Orthorhombic MgCdPb2O4 from first principles

MgCdPb2O4 was modelled from MgCdSn2O4 (Pmm2; itself made from SnO by substitution) by replacing Sn by Pb.

How was it computed?
The geometry is from r2SCAN+D3(BJ) (VASP, 520 eV cutoff) under symmetry constraints. Values from the hybrid HSE06+D3 (VASP) follow a separate relaxation.

Computing times, on virtual CPUs of a shared AMD EPYC server
Method | k-points | One run
r2SCAN+D3(BJ) (VASP) | 7×3×5 | 3.5 min on 1 CPU
r2SCAN+rVV10 (VASP) | 7×3×5 | 4.9 min on 1 CPU
TASK (VASP) | 7×3×5 | 3 min on 1 CPU
HSE06+D3 (VASP) | 4×2×3 | 4.7 min on 12 CPUs
sX-LDA (VASP) | 4×2×3 | 7.6 min on 8 CPUs
One run is the wall time to compute the 8-atom cell from scratch, at fixed geometry with those k-points, plus any analysis of its bands, orbitals and charges, which differs between methods. Semilocal runs correct the energies, forces and stresses of HSE06+D3 (VASP) for a coarse k-mesh, and a single run's time leaves them out.

The cell's proportions changed by 27% as it relaxed. A machine-learned potential finds that this structure, once disturbed, distorts and gains at least 42 meV per atom. Spin-orbit coupling is left out of the properties listed below, though the crystal holds Pb. Optical values are for the mean permittivity over polarisations, from direct transitions, broadened by 0.1 eV or more, and lack excitons, local fields and phonons. They have a k-mesh of their own (18×8×12), which can leave them a few per cent off. For HSE06+D3 they come from its own bands, often on a coarser mesh. The onset of absorption is not the band gap. In tests on known crystals, it was typically 23% too low in PBEsol and 8% too low in r2SCAN, but 9% too high with the hybrid HSE06. HSE06+D3 (VASP): In tests on layered crystals, this functional mostly had a layer's own lattice within 1%, but put the layers 2 to 3% too far apart. The HSE06+D3 k-mesh is coarse, which can put its gap about 0.1 eV off. A review of the runs doubts the band gap and onset of strong absorption (10 per μm) from HSE06+D3 (VASP), as this method may have relaxed the cell to another structure than the given one.

What does the calculation predict?
Property | Method and value
Band gap (eV) | r2SCAN+D3(BJ) gives 1.57, HSE06+D3 gives 2.19
Formation energy (eV/atom) | r2SCAN+D3(BJ) gives −1.458
Volume per atom (Å³) | r2SCAN+D3(BJ) gives 17.31, HSE06+D3 gives 18.88
Onset of strong absorption (10 per μm), in eV | r2SCAN+D3(BJ) gives 2.39, HSE06+D3 gives 2.96

In r2SCAN+D3(BJ) the gap is indirect; the valence edge is mainly O p and Pb s.

What is known of its stability?
At 0 K, rev-vdW-DF2 in the program VASP finds no imaginary vibration at the zone centre, though the machine-learned potential SevenNet-0+D3(BJ) finds a vibration that is very soft or unstable.

Where are the atoms?
data_MgCdPb2O4
_symmetry_space_group_name_H-M 'Pmm2'
_symmetry_Int_Tables_number 25
_cell_length_a 3.994
_cell_length_b 8.32
_cell_length_c 4.169
_cell_angle_alpha 90
_cell_angle_beta 90
_cell_angle_gamma 90
loop_
_atom_site_label
_atom_site_fract_x
_atom_site_fract_y
_atom_site_fract_z
O1 0.5 0.2376 0.9457
O2 0 0 0.9825
O3 0 0.5 0.9725
Mg1 0.5 0 0.8916
Cd1 0.5 0.5 0.786
Pb1 0 0.2499 0.238